Crystal record: Cu3VSTe3 (R3m)

This crystal was built from Ag3VSSe3 (R3m) by replacing Ag by Cu, then replacing Se by Te.

Structure relaxed by HSE06 in our DFT code. Relaxed separately: r2SCAN (our DFT code), the machine-learned potential PET-OMAD-S+D3(BJ) and SCAN (GPAW).

Computing times, on virtual CPUs of a shared AMD EPYC server
Method | k-points | One run
HSE06 (our DFT code) | 3×3×3 | 97 s on 1 CPU
r2SCAN (our DFT code) | 5×5×5 | 67 s on 1 CPU
SCAN (GPAW) | 5×5×5 | not given
TASK (VASP) | 5×5×5 | not given
DD-r2SCANH (VASP) | 3×3×3 | not given
PET-OMAD-S+D3(BJ) | n/a | under 1 s on 1 CPU
PBEsol+DMFT (w2dynamics) | 6×6×6 | not given
One run is the wall time to compute the 8-atom cell from scratch, at fixed geometry with those k-points, plus any analysis of its bands, orbitals and charges, which differs between methods. One run of DD-r2SCANH (VASP) leaves out the run for its permittivity. Semilocal runs correct the energies, forces and stresses of HSE06 (our DFT code) for a coarse k-mesh, and a single run's time leaves them out. DMFT's k-points and times are for primitive cells, which can have fewer atoms, and one run covers its bands and all the iterations of its loop.

Spin-orbit coupling is left out of the properties listed below, though the crystal holds Te. The formation energy's elemental references include the S8 molecule. The HSE06 k-mesh is coarse, which can put its gap about 0.05 eV off.

The crystal is trigonal (R3m). Its primitive cell in extended XYZ format, in Å:
8
Lattice="4.0559 2.3417 3.5089 -4.0559 2.3417 3.5089 0 -4.6833 3.5089" pbc="T T T"
S 0 0 10.095
V 0 0 1.742
Te -1.986 1.146 6.087
Te 0 -2.293 6.087
Te 1.986 1.146 6.087
Cu -2.099 1.212 3.498
Cu 0 -2.424 3.498
Cu 2.099 1.212 3.498

Property | Method and value
Band gap (eV) | HSE06 gives 1.13, r2SCAN gives 0.60, SCAN gives 0.58
Formation energy (eV/atom) | HSE06 gives −0.450, r2SCAN gives −0.411, PET-OMAD-S+D3(BJ) gives −0.212, SCAN gives −0.394
Volume per atom (Å³) | HSE06 gives 24.99, r2SCAN gives 24.13, PET-OMAD-S+D3(BJ) gives 21.54, SCAN gives 23.48
Bulk modulus (GPa) | HSE06 gives 31, r2SCAN gives 38, PET-OMAD-S+D3(BJ) gives 43
Harmonic-mean electron mass (m_e) | r2SCAN gives 1.583, SCAN gives 1.500
Harmonic-mean hole mass (m_e) | HSE06 gives 0.38, r2SCAN gives 0.38, SCAN gives 0.36

In HSE06 the gap is indirect. Dynamical mean-field theory (PBEsol+DMFT in w2dynamics; U = 4.9 eV and J = 0.64 eV on V d; a static U of 3 eV on S p and 2 eV on Te p) describes the paramagnet at 600 K. Such results depend on U and J, and a gap is typically 0.6 eV off. The paramagnet is an insulator, whose states are 5% V d just below the gap and 63% just above. It has a gap of about 0.3 eV and no large unscreened d moment.

At 0 K, PBEsol in our DFT code finds no imaginary vibration at the zone centre, though PET-OMAD-S+D3(BJ) finds a vibration that is very soft or unstable.